Relaxed structures: Ti3AlC

In Ti3AlC, every Al atom was replaced by Si, Ga or Sn. Each began in the structure of Ti3AlC, and the atoms and the lattice relaxed within its symmetry.

Ti3AlC (Pm-3m), relaxed in OFR2 (VASP):
{"group": "Pm-3m", "cell": {"a": 4.154}, "sites": [["Al", "1a", 0, 0, 0], ["C", "1b", 0.5, 0.5, 0.5], ["Ti", "3c", 0, 0.5, 0.5]]}

Ti3SiC (Pm-3m), unstable to distortion according to a learned potential, relaxed in PBEsol (Quantum ESPRESSO):
{"group": "Pm-3m", "cell": {"a": 4.085}, "sites": [["C", "1b", 0.5, 0.5, 0.5], ["Si", "1a", 0, 0, 0], ["Ti", "3c", 0, 0.5, 0.5]]}

Ti3SiC (Pm-3m), unstable to distortion according to a learned potential, relaxed in LDA (VASP):
{"group": "Pm-3m", "cell": {"a": 4.058}, "sites": [["C", "1b", 0.5, 0.5, 0.5], ["Si", "1a", 0, 0, 0], ["Ti", "3c", 0, 0.5, 0.5]]}

Ti3SiC (Pm-3m), unstable to distortion according to a learned potential, relaxed in OFR2 (VASP):
{"group": "Pm-3m", "cell": {"a": 4.102}, "sites": [["C", "1b", 0.5, 0.5, 0.5], ["Si", "1a", 0, 0, 0], ["Ti", "3c", 0, 0.5, 0.5]]}

Ti3GaC (Pm-3m), relaxed in OFR2 (VASP):
{"group": "Pm-3m", "cell": {"a": 4.132}, "sites": [["C", "1b", 0.5, 0.5, 0.5], ["Ga", "1a", 0, 0, 0], ["Ti", "3c", 0, 0.5, 0.5]]}

Ti3SnC (Pm-3m), relaxed in LDA (VASP):
{"group": "Pm-3m", "cell": {"a": 4.167}, "sites": [["C", "1b", 0.5, 0.5, 0.5], ["Sn", "1a", 0, 0, 0], ["Ti", "3c", 0, 0.5, 0.5]]}

Ti3SnC (Pm-3m), relaxed in OFR2 (VASP):
{"group": "Pm-3m", "cell": {"a": 4.215}, "sites": [["C", "1b", 0.5, 0.5, 0.5], ["Sn", "1a", 0, 0, 0], ["Ti", "3c", 0, 0.5, 0.5]]}

Ti3SnC (Pm-3m), held on the lattice of Ti3AlC, relaxed in r2SCAN (our DFT code):
{"group": "Pm-3m", "cell": {"a": 4.167}, "sites": [["C", "1b", 0.5, 0.5, 0.5], ["Sn", "1a", 0, 0, 0], ["Ti", "3c", 0, 0.5, 0.5]]}

Ti3SnC (Pm-3m), held on the lattice of Ti3AlC, relaxed in PBEsol (Quantum ESPRESSO):
{"group": "Pm-3m", "cell": {"a": 4.141}, "sites": [["C", "1b", 0.5, 0.5, 0.5], ["Sn", "1a", 0, 0, 0], ["Ti", "3c", 0, 0.5, 0.5]]}

Ti3SnC (Pm-3m), held on the lattice of Ti3AlC, relaxed in LDA (VASP):
{"group": "Pm-3m", "cell": {"a": 4.111}, "sites": [["C", "1b", 0.5, 0.5, 0.5], ["Sn", "1a", 0, 0, 0], ["Ti", "3c", 0, 0.5, 0.5]]}

Ti3SnC (Pm-3m), held on the lattice of Ti3AlC, relaxed in OFR2 (VASP):
{"group": "Pm-3m", "cell": {"a": 4.154}, "sites": [["C", "1b", 0.5, 0.5, 0.5], ["Sn", "1a", 0, 0, 0], ["Ti", "3c", 0, 0.5, 0.5]]}
